Relaxed structures: Ba2Au2Sn

Biaxial strain was applied to Ba2Au2Sn in the (100) plane. Positive strain is tensile. Indices refer to the conventional cell of the ordered crystal (Immm). The atoms and the rest of the lattice relaxed, so that the only stress is the imposed one.

Ba2Au2Sn (Immm), relaxed in r2SCAN+SOC:
{"group": "Immm", "cell": {"a": 4.809, "b": 6.535, "c": 9.645}, "sites": [["Au", "4g", 0, 0.2806, 0], ["Ba", "4i", 0, 0, 0.296], ["Sn", "2b", 0, 0.5, 0.5]]}

Ba2Au2Sn (Immm), relaxed in HSE06:
{"group": "Immm", "cell": {"a": 4.909, "b": 6.438, "c": 9.678}, "sites": [["Au", "4g", 0, 0.276, 0], ["Ba", "4i", 0, 0, 0.2976], ["Sn", "2b", 0, 0.5, 0.5]]}

Ba2Au2Sn (Immm), -3% biaxial strain in the (100) plane, relaxed in r2SCAN:
{"group": "Immm", "cell": {"a": 4.98, "b": 6.375, "c": 9.313}, "sites": [["Au", "4g", 0, 0.2776, 0], ["Ba", "4i", 0, 0, 0.2963], ["Sn", "2b", 0, 0.5, 0.5]]}

Ba2Au2Sn (Immm), -3% biaxial strain in the (100) plane, relaxed in PBEsol:
{"group": "Immm", "cell": {"a": 4.905, "b": 6.227, "c": 9.232}, "sites": [["Au", "4g", 0, 0.2748, 0], ["Ba", "4i", 0, 0, 0.2977], ["Sn", "2b", 0, 0.5, 0.5]]}

Ba2Au2Sn (Immm), -3% biaxial strain in the (100) plane, relaxed in r2SCAN+SOC:
{"group": "Immm", "cell": {"a": 4.957, "b": 6.339, "c": 9.355}, "sites": [["Au", "4g", 0, 0.278, 0], ["Ba", "4i", 0, 0, 0.2964], ["Sn", "2b", 0, 0.5, 0.5]]}

Ba2Au2Sn (Immm), -3% biaxial strain in the (100) plane, relaxed in HSE06:
{"group": "Immm", "cell": {"a": 5.031, "b": 6.241, "c": 9.391}, "sites": [["Au", "4g", 0, 0.2734, 0], ["Ba", "4i", 0, 0, 0.2981], ["Sn", "2b", 0, 0.5, 0.5]]}

Ba2Au2Sn (Immm), -1.5% biaxial strain in the (100) plane, relaxed in r2SCAN:
{"group": "Immm", "cell": {"a": 4.908, "b": 6.474, "c": 9.457}, "sites": [["Au", "4g", 0, 0.2789, 0], ["Ba", "4i", 0, 0, 0.2958], ["Sn", "2b", 0, 0.5, 0.5]]}

Ba2Au2Sn (Immm), -1.5% biaxial strain in the (100) plane, relaxed in PBEsol:
{"group": "Immm", "cell": {"a": 4.833, "b": 6.323, "c": 9.375}, "sites": [["Au", "4g", 0, 0.2765, 0], ["Ba", "4i", 0, 0, 0.297], ["Sn", "2b", 0, 0.5, 0.5]]}

Ba2Au2Sn (Immm), -1.5% biaxial strain in the (100) plane, relaxed in r2SCAN+SOC:
{"group": "Immm", "cell": {"a": 4.882, "b": 6.437, "c": 9.5}, "sites": [["Au", "4g", 0, 0.2794, 0], ["Ba", "4i", 0, 0, 0.296], ["Sn", "2b", 0, 0.5, 0.5]]}

Ba2Au2Sn (Immm), -1.5% biaxial strain in the (100) plane, relaxed in HSE06:
{"group": "Immm", "cell": {"a": 4.971, "b": 6.338, "c": 9.536}, "sites": [["Au", "4g", 0, 0.2746, 0], ["Ba", "4i", 0, 0, 0.2978], ["Sn", "2b", 0, 0.5, 0.5]]}

Ba2Au2Sn (Immm), +1.5% biaxial strain in the (100) plane, relaxed in r2SCAN:
{"group": "Immm", "cell": {"a": 4.771, "b": 6.671, "c": 9.745}, "sites": [["Au", "4g", 0, 0.2805, 0], ["Ba", "4i", 0, 0, 0.296], ["Sn", "2b", 0, 0.5, 0.5]]}

Ba2Au2Sn (Immm), +1.5% biaxial strain in the (100) plane, relaxed in PBEsol:
{"group": "Immm", "cell": {"a": 4.693, "b": 6.516, "c": 9.66}, "sites": [["Au", "4g", 0, 0.2794, 0], ["Ba", "4i", 0, 0, 0.2966], ["Sn", "2b", 0, 0.5, 0.5]]}

Ba2Au2Sn (Immm), +1.5% biaxial strain in the (100) plane, relaxed in r2SCAN+SOC:
{"group": "Immm", "cell": {"a": 4.743, "b": 6.634, "c": 9.789}, "sites": [["Au", "4g", 0, 0.2813, 0], ["Ba", "4i", 0, 0, 0.2965], ["Sn", "2b", 0, 0.5, 0.5]]}

Ba2Au2Sn (Immm), +1.5% biaxial strain in the (100) plane, relaxed in HSE06:
{"group": "Immm", "cell": {"a": 4.843, "b": 6.531, "c": 9.826}, "sites": [["Au", "4g", 0, 0.2773, 0], ["Ba", "4i", 0, 0, 0.2977], ["Sn", "2b", 0, 0.5, 0.5]]}

Ba2Au2Sn (Immm), +3% biaxial strain in the (100) plane, relaxed in r2SCAN:
{"group": "Immm", "cell": {"a": 4.708, "b": 6.769, "c": 9.889}, "sites": [["Au", "4g", 0, 0.2804, 0], ["Ba", "4i", 0, 0, 0.2969], ["Sn", "2b", 0, 0.5, 0.5]]}

Ba2Au2Sn (Immm), +3% biaxial strain in the (100) plane, relaxed in PBEsol:
{"group": "Immm", "cell": {"a": 4.629, "b": 6.612, "c": 9.803}, "sites": [["Au", "4g", 0, 0.2803, 0], ["Ba", "4i", 0, 0, 0.2971], ["Sn", "2b", 0, 0.5, 0.5]]}

Ba2Au2Sn (Immm), +3% biaxial strain in the (100) plane, relaxed in r2SCAN+SOC:
{"group": "Immm", "cell": {"a": 4.68, "b": 6.732, "c": 9.934}, "sites": [["Au", "4g", 0, 0.2812, 0], ["Ba", "4i", 0, 0, 0.2975], ["Sn", "2b", 0, 0.5, 0.5]]}

Ba2Au2Sn (Immm), +3% biaxial strain in the (100) plane, relaxed in HSE06:
{"group": "Immm", "cell": {"a": 4.758, "b": 6.628, "c": 9.972}, "sites": [["Au", "4g", 0, 0.2789, 0], ["Ba", "4i", 0, 0, 0.2978], ["Sn", "2b", 0, 0.5, 0.5]]}

Ba2Au2Sn (Immm), +3% biaxial strain in the (100) plane, other dimensions held, relaxed in r2SCAN:
{"group": "Immm", "cell": {"a": 4.837, "b": 6.769, "c": 9.889}, "sites": [["Au", "4g", 0, 0.2813, 0], ["Ba", "4i", 0, 0, 0.2962], ["Sn", "2b", 0, 0.5, 0.5]]}

Ba2Au2Sn (Immm), +3% biaxial strain in the (100) plane, other dimensions held, relaxed in PBEsol:
{"group": "Immm", "cell": {"a": 4.76, "b": 6.612, "c": 9.803}, "sites": [["Au", "4g", 0, 0.2801, 0], ["Ba", "4i", 0, 0, 0.2971], ["Sn", "2b", 0, 0.5, 0.5]]}

Ba2Au2Sn (Immm), +3% biaxial strain in the (100) plane, other dimensions held, relaxed in r2SCAN+SOC:
{"group": "Immm", "cell": {"a": 4.809, "b": 6.732, "c": 9.934}, "sites": [["Au", "4g", 0, 0.2823, 0], ["Ba", "4i", 0, 0, 0.2968], ["Sn", "2b", 0, 0.5, 0.5]]}

Ba2Au2Sn (Immm), +3% biaxial strain in the (100) plane, other dimensions held, relaxed in HSE06:
{"group": "Immm", "cell": {"a": 4.909, "b": 6.628, "c": 9.972}, "sites": [["Au", "4g", 0, 0.278, 0], ["Ba", "4i", 0, 0, 0.298], ["Sn", "2b", 0, 0.5, 0.5]]}
